Relaxed structures: ZnSe

Films of ZnSe with (110) faces were cut to different thicknesses. Each has the bulk's composition, and bare surfaces. The in-plane lattice was held at the bulk's, and all atoms relaxed.

The (110) surface of ZnSe (F-43m), 5.9 Å film, relaxed in LDA (GPAW):
6
Lattice="5.5561 0 0 0 3.9288 0 0 0 16.9287" pbc="T T F"
Se 1.404 0 6.347
Zn 2.552 1.964 6.922
Zn 0.234 0 8.464
Se 4.355 1.964 8.464
Zn 2.552 1.964 10.007
Se 1.404 0 10.582

The (110) surface of ZnSe (F-43m), 7.9 Å film, relaxed in LDA (GPAW):
8
Lattice="5.5561 0 0 0 3.9288 0 0 0 18.8931" pbc="T T F"
Se 1.407 0 6.309
Zn 2.496 1.964 7.001
Zn 0.14 0 8.331
Se 4.292 1.964 8.526
Se 1.514 0 10.367
Zn 2.918 1.964 10.562
Zn 5.274 0 11.893
Se 4.185 1.964 12.584

The (110) surface of ZnSe (F-43m), 9.8 Å film, relaxed in LDA (GPAW):
10
Lattice="5.5561 0 0 0 3.9288 0 0 0 20.8574" pbc="T T F"
Se 1.364 0 6.331
Zn 2.471 1.964 6.973
Zn 0.13 0 8.385
Se 4.283 1.964 8.475
Se 1.462 0 10.429
Zn 2.875 1.964 10.429
Se 4.283 1.964 12.382
Zn 0.13 0 12.472
Zn 2.471 1.964 13.885
Se 1.364 0 14.526

The (110) surface of ZnSe (F-43m), 11.8 Å film, relaxed in LDA (GPAW):
12
Lattice="5.5561 0 0 0 3.9288 0 0 0 22.8218" pbc="T T F"
Se 1.359 0 6.317
Zn 2.458 1.964 6.984
Zn 0.104 0 8.353
Se 4.263 1.964 8.499
Se 1.458 0 10.385
Zn 2.859 1.964 10.475
Zn 0.081 0 12.346
Se 4.236 1.964 12.437
Se 1.485 0 14.322
Zn 2.883 1.964 14.469
Zn 5.236 0 15.837
Se 4.137 1.964 16.505
